Relaxed structures: AgIn2Sn2

In AgIn2Sn2, a fraction x of the Ag atoms was replaced by Cu. Every composition used one cell of 10 atoms with 2 of these sites, and the atoms and the lattice relaxed.

AgIn2Sn2 (Fmm2), relaxed in PBEsol (our DFT code):
{"group": "Fmm2", "cell": {"a": 4.636, "b": 4.683, "c": 21.94}, "sites": [["Ag", "4a", 0, 0, 0.1986], ["In", "4a", 0, 0, 0.3968], ["In", "4a", 0, 0, 0.6133], ["Sn", "4a", 0, 0, 0.0051], ["Sn", "4a", 0, 0, 0.7861]]}

AgIn2Sn2 (Fmm2), relaxed in SOGGA (VASP):
{"group": "Fmm2", "cell": {"a": 4.628, "b": 4.657, "c": 21.641}, "sites": [["Ag", "4a", 0, 0, 0.1986], ["In", "4a", 0, 0, 0.3968], ["In", "4a", 0, 0, 0.613], ["Sn", "4a", 0, 0, 0.0049], ["Sn", "4a", 0, 0, 0.7867]]}

AgIn2Sn2 (Fmm2), relaxed in r2SCAN (our DFT code):
{"group": "Fmm2", "cell": {"a": 4.627, "b": 4.742, "c": 22.392}, "sites": [["Ag", "4a", 0, 0, 0.1985], ["In", "4a", 0, 0, 0.3973], ["In", "4a", 0, 0, 0.6127], ["Sn", "4a", 0, 0, 0.0048], ["Sn", "4a", 0, 0, 0.7867]]}

AgIn2Sn2 (Fmm2), relaxed in HSE06 (our DFT code):
{"group": "Fmm2", "cell": {"a": 4.682, "b": 4.74, "c": 22.329}, "sites": [["Ag", "4a", 0, 0, 0.1989], ["In", "4a", 0, 0, 0.3971], ["In", "4a", 0, 0, 0.6119], ["Sn", "4a", 0, 0, 0.0048], ["Sn", "4a", 0, 0, 0.7873]]}

AgIn2Sn2 (Fmm2), relaxed in HISS (our DFT code):
{"group": "Fmm2", "cell": {"a": 4.654, "b": 4.728, "c": 22.305}, "sites": [["Ag", "4a", 0, 0, 0.1986], ["In", "4a", 0, 0, 0.3974], ["In", "4a", 0, 0, 0.6115], ["Sn", "4a", 0, 0, 0.0047], ["Sn", "4a", 0, 0, 0.7878]]}

AgIn2Sn2 (Fmm2), relaxed in vdW-DF (SIESTA):
{"group": "Fmm2", "cell": {"a": 4.814, "b": 4.915, "c": 23.744}, "sites": [["Ag", "4a", 0, 0, 0.1999], ["In", "4a", 0, 0, 0.3964], ["In", "4a", 0, 0, 0.6139], ["Sn", "4a", 0, 0, 0.006], ["Sn", "4a", 0, 0, 0.7839]]}

CuAgIn4Sn4 (Amm2), unstable to distortion according to a learned potential, relaxed in SOGGA (VASP):
{"group": "Amm2", "cell": {"a": 4.645, "b": 4.489, "c": 21.851}, "sites": [["Ag", "2a", 0, 0, 0.8021], ["Cu", "2b", 0.5, 0, 0.2997], ["In", "2a", 0, 0, 0.3839], ["In", "2a", 0, 0, 0.6043], ["In", "2b", 0.5, 0, 0.1045], ["In", "2b", 0.5, 0, 0.882], ["Sn", "2a", 0, 0, 0.2171], ["Sn", "2a", 0, 0, 0.9947], ["Sn", "2b", 0.5, 0, 0.493], ["Sn", "2b", 0.5, 0, 0.7187]]}

CuAgIn4Sn4 (Amm2), unstable to distortion according to a learned potential, relaxed in r2SCAN (our DFT code) (doubtful: it relaxed to a cell whose proportions differ from the given one's by over 8%):
{"group": "Amm2", "cell": {"a": 4.499, "b": 4.375, "c": 24.603}, "sites": [["Ag", "2a", 0, 0, 0.8034], ["Cu", "2b", 0.5, 0, 0.295], ["In", "2a", 0, 0, 0.3803], ["In", "2a", 0, 0, 0.6129], ["In", "2b", 0.5, 0, 0.1017], ["In", "2b", 0.5, 0, 0.8781], ["Sn", "2a", 0, 0, 0.0106], ["Sn", "2a", 0, 0, 0.2211], ["Sn", "2b", 0.5, 0, 0.4755], ["Sn", "2b", 0.5, 0, 0.7214]]}

CuAgIn4Sn4 (Amm2), unstable to distortion according to a learned potential, relaxed in HSE06 (our DFT code):
{"group": "Amm2", "cell": {"a": 4.664, "b": 4.55, "c": 22.829}, "sites": [["Ag", "2a", 0, 0, 0.8023], ["Cu", "2b", 0.5, 0, 0.2977], ["In", "2a", 0, 0, 0.3845], ["In", "2a", 0, 0, 0.6049], ["In", "2b", 0.5, 0, 0.1042], ["In", "2b", 0.5, 0, 0.8827], ["Sn", "2a", 0, 0, 0.2177], ["Sn", "2a", 0, 0, 0.9958], ["Sn", "2b", 0.5, 0, 0.4912], ["Sn", "2b", 0.5, 0, 0.7189]]}

CuAgIn4Sn4 (Amm2), unstable to distortion according to a learned potential, relaxed in HISS (our DFT code):
{"group": "Amm2", "cell": {"a": 4.629, "b": 4.521, "c": 22.923}, "sites": [["Ag", "2a", 0, 0, 0.8026], ["Cu", "2b", 0.5, 0, 0.2979], ["In", "2a", 0, 0, 0.3845], ["In", "2a", 0, 0, 0.605], ["In", "2b", 0.5, 0, 0.1042], ["In", "2b", 0.5, 0, 0.8827], ["Sn", "2a", 0, 0, 0.2176], ["Sn", "2a", 0, 0, 0.9965], ["Sn", "2b", 0.5, 0, 0.4903], ["Sn", "2b", 0.5, 0, 0.7186]]}

CuAgIn4Sn4 (Amm2), unstable to distortion according to a learned potential, relaxed in vdW-DF (SIESTA):
{"group": "Amm2", "cell": {"a": 4.849, "b": 4.741, "c": 23.877}, "sites": [["Ag", "2a", 0, 0, 0.8018], ["Cu", "2b", 0.5, 0, 0.2955], ["In", "2a", 0, 0, 0.383], ["In", "2a", 0, 0, 0.6054], ["In", "2b", 0.5, 0, 0.105], ["In", "2b", 0.5, 0, 0.8809], ["Sn", "2a", 0, 0, 0.2212], ["Sn", "2a", 0, 0, 0.9948], ["Sn", "2b", 0.5, 0, 0.4912], ["Sn", "2b", 0.5, 0, 0.7213]]}

CuIn2Sn2 (Fmm2), relaxed in PBEsol (our DFT code):
{"group": "Fmm2", "cell": {"a": 4.425, "b": 4.569, "c": 22.377}, "sites": [["Cu", "4a", 0, 0, 0.1993], ["In", "4a", 0, 0, 0.3939], ["In", "4a", 0, 0, 0.6225], ["Sn", "4a", 0, 0, 0.008], ["Sn", "4a", 0, 0, 0.7762]]}

CuIn2Sn2 (Fmm2), relaxed in SOGGA (VASP):
{"group": "Fmm2", "cell": {"a": 4.407, "b": 4.547, "c": 22.122}, "sites": [["Cu", "4a", 0, 0, 0.1991], ["In", "4a", 0, 0, 0.3939], ["In", "4a", 0, 0, 0.6219], ["Sn", "4a", 0, 0, 0.0079], ["Sn", "4a", 0, 0, 0.7771]]}

CuIn2Sn2 (Fmm2), relaxed in vdW-DF (SIESTA):
{"group": "Fmm2", "cell": {"a": 4.652, "b": 4.782, "c": 23.965}, "sites": [["Cu", "4a", 0, 0, 0.2006], ["In", "4a", 0, 0, 0.3943], ["In", "4a", 0, 0, 0.623], ["Sn", "4a", 0, 0, 0.0084], ["Sn", "4a", 0, 0, 0.7737]]}
